Relaxed structures: MgZn2O3

The outermost plane of Zn on both faces of a (010) film of MgZn2O3 was replaced by Co, Cu or Cd. The film has 18 atoms in its cell. They relaxed, at the in-plane lattice that an earlier step gave it.

A (010) film of MgZn2O3, about 15 Å thick ({110} on the underlying cubic axes), relaxed in PBE:
18
Lattice="4.593 0 0 0 3.2743 0 0 0 26.0474" pbc="T T F"
O 1.22 0 6.543
Zn 2.103 1.637 6.728
Mg 4.588 0 8.096
O 3.498 1.637 8.132
O 1.155 0 9.742
Zn 2.315 1.637 9.771
Zn 0.023 0 11.389
O 3.454 1.637 11.407
O 1.18 0 13.024
Mg 2.296 1.637 13.024
O 3.454 1.637 14.64
Zn 0.023 0 14.659
O 1.155 0 16.305
Zn 2.315 1.637 16.276
O 3.498 1.637 17.915
Mg 4.588 0 17.951
Zn 2.103 1.637 19.32
O 1.22 0 19.504

A (010) film of MgZn2O3, about 15 Å thick ({110} on the underlying cubic axes), with Co for the outermost Zn, spin-polarized, relaxed in PBE:
18
Lattice="4.593 0 0 0 3.2743 0 0 0 25.9608" pbc="T T F"
O 1.334 0 6.509
Co 2.088 1.637 6.771
Mg 0.033 0 8.047
O 3.5 1.637 8.074
O 1.136 0 9.715
Zn 2.286 1.637 9.719
Zn 4.584 0 11.351
O 3.424 1.637 11.359
O 1.151 0 12.98
Mg 2.267 1.637 12.98
Zn 4.584 0 14.61
O 3.424 1.637 14.601
O 1.136 0 16.246
Zn 2.286 1.637 16.242
Mg 0.033 0 17.914
O 3.5 1.637 17.886
Co 2.088 1.637 19.189
O 1.334 0 19.452

A (010) film of MgZn2O3, about 15 Å thick ({110} on the underlying cubic axes), with Cu for the outermost Zn, spin-polarized, relaxed in PBE:
18
Lattice="4.593 0 0 0 3.2743 0 0 0 25.9608" pbc="T T F"
O 1.302 0 6.523
Cu 2.103 1.637 6.744
Mg 0.005 0 8.042
O 3.496 1.637 8.099
O 1.139 0 9.702
Zn 2.297 1.637 9.726
Zn 0.003 0 11.346
O 3.436 1.637 11.364
O 1.161 0 12.98
Mg 2.277 1.637 12.98
Zn 0.003 0 14.615
O 3.436 1.637 14.597
Zn 2.297 1.637 16.234
O 1.139 0 16.259
Mg 0.005 0 17.919
O 3.496 1.637 17.862
Cu 2.103 1.637 19.217
O 1.302 0 19.438

A (010) film of MgZn2O3, about 15 Å thick ({110} on the underlying cubic axes), with Cd for the outermost Zn, relaxed in PBE:
18
Lattice="4.593 0 0 0 3.2743 0 0 0 25.9608" pbc="T T F"
O 0.907 0 6.297
Cd 2.232 1.637 6.373
Mg 0.019 0 8.057
O 3.528 1.637 8.141
O 1.183 0 9.69
Zn 2.336 1.637 9.736
Zn 0.049 0 11.343
O 3.483 1.637 11.369
O 1.206 0 12.98
Mg 2.322 1.637 12.98
Zn 0.049 0 14.618
O 3.483 1.637 14.592
Zn 2.336 1.637 16.224
O 1.183 0 16.27
O 3.528 1.637 17.82
Mg 0.019 0 17.903
Cd 2.232 1.637 19.588
O 0.907 0 19.664
